Relaxed structures: Sn2GeSTe2

In Sn2GeSTe2, one Ge atom in 4 was replaced by Ga, Sb or Bi. All runs used one cell of 24 atoms, in which the atoms and the lattice relaxed.

Sn2GeSTe2 (P3m1), relaxed in PBE (VASP):
{"group": "P3m1", "cell": {"a": 4.286, "c": 10.95}, "sites": [["Ge", "1b", "1/3", "2/3", 0.4935], ["S", "1c", "2/3", "1/3", 0.3266], ["Sn", "1a", 0, 0, 0.21], ["Sn", "1c", "2/3", "1/3", 0.8416], ["Te", "1a", 0, 0, 0.6284], ["Te", "1b", "1/3", "2/3", 0.9999]]}

Ga substituting for Ge in Sn2GeSTe2 (P3m1), 1 in 4, relaxed in PBE (VASP):
{"group": "P3m1", "cell": {"a": 8.539, "c": 10.927}, "sites": [["Ga", "1a", 0, 0, 0.523], ["Ge", "3d", 0.0053, 0.5027, 0.5027], ["S", "1b", "1/3", "2/3", 0.6678], ["S", "3d", 0.333, 0.1665, 0.674], ["Sn", "1b", "1/3", "2/3", 0.1767], ["Sn", "1c", "2/3", "1/3", 0.7972], ["Sn", "3d", 0.1666, 0.3332, 0.7898], ["Sn", "3d", 0.3357, 0.1679, 0.1566], ["Te", "1a", 0, 0, 0.9977], ["Te", "1c", "2/3", "1/3", 0.3687], ["Te", "3d", 0.004, 0.502, 0.9997], ["Te", "3d", 0.1673, 0.3347, 0.3668]]}

Sb substituting for Ge in Sn2GeSTe2 (P3m1), 1 in 4, relaxed in PBE (VASP):
{"group": "P3m1", "cell": {"a": 8.611, "c": 11.026}, "sites": [["Ge", "3d", 0.5026, 0.0051, 0.5106], ["S", "1b", "1/3", "2/3", 0.676], ["S", "3d", 0.3345, 0.1673, 0.6734], ["Sb", "1a", 0, 0, 0.5075], ["Sn", "1b", "1/3", "2/3", 0.1489], ["Sn", "1c", "2/3", "1/3", 0.7894], ["Sn", "3d", 0.1685, 0.3369, 0.791], ["Sn", "3d", 0.3318, 0.1659, 0.1566], ["Te", "1a", 0, 0, 0.0002], ["Te", "1c", "2/3", "1/3", 0.3734], ["Te", "3d", 0.1721, 0.3442, 0.371], ["Te", "3d", 0.5016, 0.0032, 0.999]]}

Bi substituting for Ge in Sn2GeSTe2 (P3m1), 1 in 4, relaxed in PBE (VASP):
{"group": "P3m1", "cell": {"a": 8.635, "c": 11.051}, "sites": [["Bi", "1a", 0, 0, 0.5116], ["Ge", "3d", 0.5009, 0.0017, 0.5077], ["S", "1b", "1/3", "2/3", 0.6769], ["S", "3d", 0.3314, 0.1657, 0.6759], ["Sn", "1b", "1/3", "2/3", 0.1464], ["Sn", "1c", "2/3", "1/3", 0.7889], ["Sn", "3d", 0.1691, 0.3383, 0.7933], ["Sn", "3d", 0.3325, 0.1662, 0.1566], ["Te", "1a", 0, 0, 0.002], ["Te", "1c", "2/3", "1/3", 0.3739], ["Te", "3d", 0.1745, 0.349, 0.3678], ["Te", "3d", 0.5024, 0.0047, 0.9987]]}
